Relaxed structures: TaMoB2

In TaMoB2, a fraction x of the Mo atoms was replaced by W. Every composition used one cell of 12 atoms with 3 of these sites, and the atoms and the lattice relaxed.

TaMoB2 (C2), relaxed in r2SCAN (our DFT code):
{"group": "C2", "cell": {"a": 3.226, "b": 8.557, "c": 3.117, "beta": 90.02}, "sites": [["B", "2a", 0, 0.2936, 0], ["B", "2b", 0, 0.4131, 0.5], ["Mo", "2b", 0, 0.7092, 0.5], ["Ta", "2a", 0, 0.0001, 0]]}

TaMoB2 (C2), relaxed in PBEsol (our DFT code):
{"group": "C2", "cell": {"a": 3.211, "b": 8.526, "c": 3.103, "beta": 90.02}, "sites": [["B", "2a", 0, 0.2935, 0], ["B", "2b", 0, 0.4131, 0.5], ["Mo", "2b", 0, 0.7092, 0.5], ["Ta", "2a", 0, 0.0003, 0]]}

TaMoB2 (C2), relaxed in r2SCAN+SOC (our DFT code):
{"group": "C2", "cell": {"a": 3.225, "b": 8.553, "c": 3.116, "beta": 90.02}, "sites": [["B", "2a", 0, 0.2936, 0], ["B", "2b", 0, 0.4131, 0.5], ["Mo", "2b", 0, 0.7092, 0.5], ["Ta", "2a", 0, 0, 0]]}

TaMoB2 (C2), relaxed in MS0 (VASP):
{"group": "C2", "cell": {"a": 3.227, "b": 8.524, "c": 3.099, "beta": 90.01}, "sites": [["B", "2a", 0, 0.2947, 0], ["B", "2b", 0, 0.4123, 0.5], ["Mo", "2b", 0, 0.7084, 0.5], ["Ta", "2a", 0, 0.0006, 0]]}

TaMoB2 (C2), relaxed in HSE06 (our DFT code):
{"group": "C2", "cell": {"a": 3.216, "b": 8.514, "c": 3.114, "beta": 90.01}, "sites": [["B", "2a", 0, 0.293, 0], ["B", "2b", 0, 0.4133, 0.5], ["Mo", "2b", 0, 0.7094, 0.5], ["Ta", "2a", 0, 0.0003, 0]]}

TaMoB2 (C2), relaxed in LDA (SIESTA):
{"group": "C2", "cell": {"a": 3.188, "b": 8.472, "c": 3.089, "beta": 90.02}, "sites": [["B", "2a", 0, 0.2933, 0], ["B", "2b", 0, 0.4139, 0.5], ["Mo", "2b", 0, 0.7087, 0.5], ["Ta", "2a", 0, 0.0001, 0]]}

Ta3Mo2WB6 (C2), relaxed in PBEsol (our DFT code):
{"group": "C2", "cell": {"a": 6.994, "b": 8.523, "c": 4.468, "beta": 106.67}, "sites": [["B", "2a", 0, 0.2473, 0], ["B", "2b", 0, 0.6258, 0.5], ["B", "4c", 0.1667, 0.7464, 0.3335], ["B", "4c", 0.1672, 0.1268, 0.8336], ["Mo", "4c", 0.1662, 0.0428, 0.3335], ["Ta", "2b", 0, 0.3334, 0.5], ["Ta", "4c", 0.1664, 0.8336, 0.8333], ["W", "2a", 0, 0.5422, 0]]}

Ta3Mo2WB6 (C2), relaxed in r2SCAN+SOC (our DFT code):
{"group": "C2", "cell": {"a": 7.021, "b": 8.546, "c": 4.486, "beta": 106.64}, "sites": [["B", "2a", 0, 0.2475, 0], ["B", "2b", 0, 0.6258, 0.5], ["B", "4c", 0.1667, 0.7464, 0.3334], ["B", "4c", 0.1674, 0.1269, 0.8335], ["Mo", "4c", 0.1661, 0.0429, 0.3332], ["Ta", "2b", 0, 0.3333, 0.5], ["Ta", "4c", 0.1665, 0.8334, 0.8333], ["W", "2a", 0, 0.5424, 0]]}

Ta3Mo2WB6 (C2), relaxed in MS0 (VASP):
{"group": "C2", "cell": {"a": 6.988, "b": 8.518, "c": 4.474, "beta": 106.32}, "sites": [["B", "2a", 0, 0.2465, 0], ["B", "2b", 0, 0.6271, 0.5], ["B", "4c", 0.1666, 0.7456, 0.3334], ["B", "4c", 0.1673, 0.1281, 0.8335], ["Mo", "4c", 0.1662, 0.0419, 0.333], ["Ta", "2b", 0, 0.3338, 0.5], ["Ta", "4c", 0.1665, 0.8339, 0.8331], ["W", "2a", 0, 0.5417, 0]]}

Ta3Mo2WB6 (C2), relaxed in HSE06 (our DFT code):
{"group": "C2", "cell": {"a": 7.013, "b": 8.515, "c": 4.479, "beta": 106.73}, "sites": [["B", "2a", 0, 0.2475, 0], ["B", "2b", 0, 0.6256, 0.5], ["B", "4c", 0.1667, 0.7466, 0.3335], ["B", "4c", 0.1671, 0.1264, 0.8333], ["Mo", "4c", 0.1662, 0.043, 0.3331], ["Ta", "2b", 0, 0.3332, 0.5], ["Ta", "4c", 0.1664, 0.8336, 0.8332], ["W", "2a", 0, 0.5425, 0]]}

Ta3Mo2WB6 (C2), relaxed in LDA (SIESTA):
{"group": "C2", "cell": {"a": 6.957, "b": 8.468, "c": 4.441, "beta": 106.79}, "sites": [["B", "2a", 0, 0.2482, 0], ["B", "2b", 0, 0.6256, 0.5], ["B", "4c", 0.1667, 0.7472, 0.3334], ["B", "4c", 0.1673, 0.1266, 0.8336], ["Mo", "4c", 0.1661, 0.0423, 0.3333], ["Ta", "2b", 0, 0.3332, 0.5], ["Ta", "4c", 0.1665, 0.8334, 0.8332], ["W", "2a", 0, 0.5419, 0]]}

Ta3MoW2B6 (C2), relaxed in PBEsol (our DFT code):
{"group": "C2", "cell": {"a": 6.999, "b": 8.52, "c": 4.471, "beta": 106.67}, "sites": [["B", "2a", 0, 0.2934, 0], ["B", "2b", 0, 0.9131, 0.5], ["B", "4c", 0.1662, 0.7925, 0.3332], ["B", "4c", 0.1666, 0.414, 0.8332], ["Mo", "2b", 0, 0.2099, 0.5], ["Ta", "2a", 0, 0.0002, 0], ["Ta", "4c", 0.1669, 0.5001, 0.3333], ["W", "4c", 0.1672, 0.7091, 0.8333]]}

Ta3MoW2B6 (C2), relaxed in r2SCAN+SOC (our DFT code):
{"group": "C2", "cell": {"a": 7.024, "b": 8.539, "c": 4.488, "beta": 106.64}, "sites": [["B", "2a", 0, 0.2935, 0], ["B", "2b", 0, 0.913, 0.5], ["B", "4c", 0.166, 0.7925, 0.3333], ["B", "4c", 0.1666, 0.4141, 0.8332], ["Mo", "2b", 0, 0.21, 0.5], ["Ta", "2a", 0, 0, 0], ["Ta", "4c", 0.1668, 0.5, 0.3333], ["W", "4c", 0.1672, 0.7093, 0.8335]]}

TaWB2 (C2), relaxed in r2SCAN (our DFT code):
{"group": "C2", "cell": {"a": 3.228, "b": 8.543, "c": 3.12, "beta": 90.01}, "sites": [["B", "2a", 0, 0.2925, 0], ["B", "2b", 0, 0.4138, 0.5], ["Ta", "2a", 0, 0, 0], ["W", "2b", 0, 0.7096, 0.5]]}

TaWB2 (started in C2), relaxed in PBEsol (our DFT code):
{"group": "Amm2", "cell": {"a": 3.11, "b": 3.217, "c": 8.518}, "sites": [["B", "2a", 0, 0, 0.2924], ["B", "2b", 0.5, 0, 0.414], ["Ta", "2a", 0, 0, 0.0001], ["W", "2b", 0.5, 0, 0.7095]]}

TaWB2 (started in C2), relaxed in r2SCAN+SOC (our DFT code):
{"group": "Amm2", "cell": {"a": 3.12, "b": 3.229, "c": 8.532}, "sites": [["B", "2a", 0, 0, 0.2924], ["B", "2b", 0.5, 0, 0.414], ["Ta", "2a", 0, 0, 0.9999], ["W", "2b", 0.5, 0, 0.7097]]}

TaWB2 (started in C2), relaxed in MS0 (VASP):
{"group": "Amm2", "cell": {"a": 3.098, "b": 3.228, "c": 8.506}, "sites": [["B", "2a", 0, 0, 0.2937], ["B", "2b", 0.5, 0, 0.4131], ["Ta", "2a", 0, 0, 0.0005], ["W", "2b", 0.5, 0, 0.7087]]}

TaWB2 (started in C2), relaxed in HSE06 (our DFT code):
{"group": "Amm2", "cell": {"a": 3.119, "b": 3.224, "c": 8.513}, "sites": [["B", "2a", 0, 0, 0.2922], ["B", "2b", 0.5, 0, 0.4141], ["Ta", "2a", 0, 0, 0.9999], ["W", "2b", 0.5, 0, 0.7097]]}
